Crystal record: H2HgF4 (C2/m)

The starting structure is a calculated one from the Alexandria database (agm006038743).

Quantum ESPRESSO relaxed the cell in rev-vdW-DF2, with GBRV 1.5 ultrasoft PBE pseudopotentials, cutoffs of 45 Ry for the orbitals and 360 Ry for the density, and Gaussian smearing of 0.02 eV. That geometry also served for the hybrid HSE06+D3(BJ) (VASP) and r2SCAN-L (VASP).

Computing times, on virtual CPUs of a shared Intel Xeon server
Method | k-points | One run
rev-vdW-DF2 (Quantum ESPRESSO) | 6×6×7 | 3.4 min on 2 CPUs
r2SCAN-L (VASP) | 6×6×7 | not given
r2SCAN+D3(BJ) (VASP) | 6×6×7 | not given
SCAN0 (VASP) | 4×4×4 | not given
HSE06+D3(BJ) (VASP) | 4×4×5 | not given
RPA@r2SCAN (VASP) | n/a | not given
HSE06+BSE (VASP) | 7×7×7 | not given
One run is the wall time to compute the 7-atom cell from scratch, at fixed geometry with those k-points, plus any analysis of its bands, orbitals and charges, which differs between methods. Semilocal runs correct the energies, forces and stresses of HSE06+D3(BJ) (VASP) for a coarse k-mesh, and a single run's time leaves them out. The time of a method with +BSE in its name includes its semilocal bands and screening, but not the run whose gap it borrows. The RPA's time for a cell covers about twenty starts of its program, on the primitive cell and several k-meshes, which count as one run.

Spin-orbit coupling is left out of the properties listed below, though the crystal holds Hg. r2SCAN-L is an orbital-free form of r2SCAN, which takes the density's Laplacian in place of the kinetic energy density. r2SCAN-L typically makes a semiconductor's gap 0.8 eV too narrow. The HSE06+D3(BJ) k-mesh is coarse, which can put its gap about 0.05 eV off.

data_H2HgF4
_symmetry_space_group_name_H-M 'C2/m'
_symmetry_Int_Tables_number 12
_cell_length_a 9.712
_cell_length_b 4.493
_cell_length_c 3.883
_cell_angle_alpha 90
_cell_angle_beta 91.33
_cell_angle_gamma 90
loop_
_atom_site_label
_atom_site_fract_x
_atom_site_fract_y
_atom_site_fract_z
H1 0.726 0 0.2572
F1 0.1446 0 0.6063
F2 0.6322 0 0.1274
Hg1 0 0 0

At 0 K, r2SCAN+D3(BJ) in the program VASP finds no imaginary vibration at the zone centre. The RPA's numerical error is about 5 meV per atom in a crystal with a clear gap and 15 in one without, or at times three times that, so it doesn't resolve smaller differences. In RPA@r2SCAN (VASP), at the rev-vdW-DF2 geometry and so with some strain energy, this crystal's formation energy from the elements is −1.503 eV/atom.

Property | Method and value
Band gap (eV) | rev-vdW-DF2 gives 2.64, HSE06+D3(BJ) gives 4.65, r2SCAN-L gives 2.97
Formation energy (eV/atom) | rev-vdW-DF2 gives −1.505
Volume per atom (Å³) | rev-vdW-DF2 gives 12.10
Harmonic-mean electron mass (m_e) | r2SCAN-L gives 0.685

In rev-vdW-DF2 the gap is indirect; the valence edge is mainly F p and Hg d. r2SCAN+D3(BJ) in the program VASP disagrees on the volume per atom, giving 11.12 Å³. Local-orbital LDA in the program SIESTA has no result, as it relaxes the parent to another structure. The machine-learned potential SevenNet-0+D3(BJ) has no result, as it relaxes the parent to another structure. Excitons were added by the Bethe-Salpeter equation (HSE06+BSE, in VASP), on PBEsol bands moved rigidly to the gap of HSE06+D3(BJ). In tests, such excitons' binding energies lay up to 35% above those of published calculations. The ions are held still. In a polar crystal their screening weakens the real binding, at times severalfold if it is well under 1 eV. The equation's k-mesh and limited bands can put its refractive index 5% off, or 10% near the absorption edge. HSE06's gap is often 1 to 3 eV too narrow in a wide-gap crystal, and about 1 eV in a thin film, which puts the excitons too low by as much, and an index up to 15% too high. In HSE06+BSE, the lowest direct exciton's binding energy is 1.77 eV, the lowest bright exciton's energy is 4.17 eV and the mean refractive index at 589 nm is 1.65. The binding energy counts from the smallest direct gap, and that exciton is dark or weak.